Computed properties of La3YS8 (P1)

La3YS8 was derived from YS2 (C2/m) by replacing 75% of the Y by Sc in an ordered pattern, then replacing Sc by La.

PBEsol: plane-wave DFT, gave the structure
HSE06: hybrid DFT, at the PBEsol geometry
PET-OMat-S: machine-learned potential, relaxed for itself

Computing times, on virtual CPUs of a shared AMD EPYC server
Method | k-points | One run
PBEsol | 6×4×4 | 2.3 min on 1 CPU
r2SCAN | 6×4×4 | 2 min on 1 CPU
HSE06 | 3×2×2 | 79 s on 1 CPU
PBE0 | 3×2×2 | 99 s on 1 CPU
PET-OMat-S | n/a | under 1 s on 1 CPU
One run is the wall time to compute the 12-atom cell from scratch, at fixed geometry with those k-points, plus any analysis of its bands, orbitals and charges, which differs between methods.

The cell's proportions changed by 26% as it relaxed. The formation energy's elemental references include the S8 molecule.

data_La3YS8
_symmetry_space_group_name_H-M 'P1'
_symmetry_Int_Tables_number 1
_cell_length_a 4.821
_cell_length_b 8.244
_cell_length_c 8.419
_cell_angle_alpha 116.83
_cell_angle_beta 90.85
_cell_angle_gamma 100.76
loop_
_atom_site_label
_atom_site_fract_x
_atom_site_fract_y
_atom_site_fract_z
S1 0.8035 0.1491 0.6472
S2 0.2952 0.1546 0.1539
S3 0.1821 0.8313 0.3517
S4 0.7048 0.8353 0.8326
S5 0.3233 0.4117 0.9146
S6 0.8211 0.4374 0.417
S7 0.6797 0.5953 0.0998
S8 0.2034 0.5865 0.5875
La1 0.1795 0.7627 0.9773
Y1 0.6556 0.7715 0.4792
La2 0.8177 0.2339 0.0201
La3 0.334 0.2307 0.519

Band gap (eV): PBEsol gives 1.61, HSE06 gives 2.62
Formation energy (eV/atom): PBEsol gives −1.853, PET-OMat-S gives −1.809
Volume per atom (Å³): PBEsol gives 24.29, PET-OMat-S gives 25.73
Mean static permittivity: PBEsol gives 15.0

In PBEsol the gap is indirect; the valence edge is mainly S p. PBE0 typically makes a semiconductor's gap 0.5 eV too wide. The hybrid PBE0 in a DFT program disagrees on the band gap, giving 3.31 eV.

At 0 K, PBEsol finds no imaginary vibration at the zone centre.